Relaxed structures: Co4PtNi

Superlattices of Co4PtNi and Fe4PtNi were built with (0001) interfaces. Each has n planes of Co and then n of Fe, and n was varied. Each stands free: its atoms and lattice relaxed, so the two kinds of layer share one in-plane lattice. The two pure crystals are given unstrained, in the same structure.

Co4PtNi (P6/mmm), spin-polarized, relaxed in LDA (GPAW) (doubtful):
{"group": "P6/mmm", "cell": {"a": 3.945, "c": 4.932}, "sites": [["Co", "4h", "1/3", "2/3", 0.2369], ["Ni", "1a", 0, 0, 0], ["Pt", "1b", 0, 0, 0.5]]}

Fe2Co2PtNi (P6mm), 1 + 1 superlattice, spin-polarized, unstable to distortion according to a learned potential, relaxed in LDA (GPAW) (doubtful):
{"group": "P6mm", "cell": {"a": 3.964, "c": 4.906}, "sites": [["Co", "2b", "1/3", "2/3", 0.7615], ["Fe", "2b", "1/3", "2/3", 0.2399], ["Ni", "1a", 0, 0, 0.9977], ["Pt", "1a", 0, 0, 0.4995]]}
